Relaxed structures: Mg8S3Se5

The amount of As in Mg8S3Se5 was varied, by putting it in place of one S atom (site 3 of 3) in cells of 48 and 32 atoms. In each cell the atoms and the lattice relaxed.

As substituting for S (site 3 of 3) in Mg8S3Se5 (R3m), 11.1% As, spin-polarized, relaxed in r2SCAN (VASP):
48
Lattice="-0.0028 7.1756 0.0266 6.2128 -3.5902 0.0266 -2.2433 -1.2952 -26.9307" pbc="T T T"
Mg -2.171 -1.253 -26.902
Mg 1.957 -1.254 -26.864
Mg -0.108 2.322 -26.864
Se 4.023 -2.459 -25.97
Se 1.963 1.133 -25.968
Se -0.118 4.713 -25.97
Mg 4.008 -2.471 -23.398
Mg 1.938 1.119 -23.395
Mg -0.136 4.707 -23.398
S -0.138 -0.08 -22.686
S 4.003 -0.083 -22.66
S 1.929 3.508 -22.66
Mg -0.156 -0.09 -20.235
Mg 3.985 -0.095 -20.211
Mg 1.91 3.499 -20.211
Se 1.908 -1.29 -19.333
Se -0.163 2.298 -19.333
Se 3.974 2.294 -19.317
Mg 1.893 -1.299 -16.76
Mg -0.179 2.289 -16.76
Mg 3.948 2.279 -16.747
Se 3.96 -2.511 -15.877
Se -0.195 4.685 -15.877
Se 1.877 1.084 -15.848
Mg 3.946 -2.528 -13.308
Mg 1.867 1.078 -13.269
Mg -0.216 4.681 -13.308
S 3.943 -0.147 -12.602
S 1.844 3.488 -12.602
S -0.213 -0.123 -12.508
Mg 4.001 -0.21 -10.154
Mg 1.819 3.57 -10.154
Mg -0.029 -0.017 -10.038
As 3.919 2.263 -9.41
S 1.944 -1.285 -9.342
S -0.141 2.326 -9.342
Mg 2.158 -1.168 -6.916
Mg 0.067 2.453 -6.916
Mg 4.317 2.492 -6.808
Se 2.179 1.258 -6.067
Se 4.228 -2.311 -5.944
Se 0.112 4.817 -5.944
Mg 2.162 1.249 -3.465
Mg 4.227 -2.335 -3.382
Mg 0.091 4.828 -3.382
Se 0.096 0.055 -2.548
Se 4.21 0.058 -2.506
Se 2.155 3.617 -2.506

As substituting for S (site 3 of 3) in Mg8S3Se5 (R3m), 11.1% As, spin-polarized, relaxed in PBEsol (VASP):
48
Lattice="-0.002 7.1711 0.0324 6.2094 -3.5873 0.0324 -2.2807 -1.3167 -26.8971" pbc="T T T"
Mg -2.197 -1.269 -26.872
Mg 1.923 -1.269 -26.825
Mg -0.137 2.3 -26.825
Se 3.988 -2.474 -25.927
Se 1.934 1.117 -25.925
Se -0.149 4.691 -25.927
Mg 3.974 -2.488 -23.356
Mg 1.906 1.1 -23.353
Mg -0.168 4.685 -23.356
S -0.171 -0.099 -22.659
S 3.968 -0.102 -22.627
S 1.896 3.487 -22.627
Mg -0.191 -0.11 -20.21
Mg 3.949 -0.114 -20.18
Mg 1.875 3.477 -20.18
Se 1.872 -1.309 -19.302
Se -0.197 2.276 -19.302
Se 3.936 2.273 -19.279
Mg 1.858 -1.319 -16.729
Mg -0.213 2.268 -16.729
Mg 3.909 2.257 -16.708
Se 3.923 -2.53 -15.841
Se 1.838 1.061 -15.808
Se -0.23 4.662 -15.841
Mg 3.91 -2.548 -13.271
Mg -0.252 4.66 -13.271
Mg 1.829 1.056 -13.229
S 3.906 -0.166 -12.581
S 1.809 3.465 -12.581
S -0.252 -0.145 -12.481
Mg 3.975 -0.224 -10.135
Mg 1.793 3.555 -10.135
Mg -0.064 -0.037 -10.011
As 3.883 2.242 -9.384
S 1.917 -1.3 -9.336
S -0.167 2.31 -9.336
Mg 2.174 -1.167 -6.918
Mg 0.076 2.466 -6.918
Mg 4.345 2.509 -6.813
Se 2.195 1.268 -6.09
Se 4.24 -2.298 -5.929
Se 0.13 4.821 -5.929
Mg 2.177 1.257 -3.484
Mg 4.237 -2.325 -3.371
Mg 0.105 4.832 -3.371
Se 0.114 0.066 -2.551
Se 4.214 0.069 -2.499
Se 2.167 3.615 -2.499
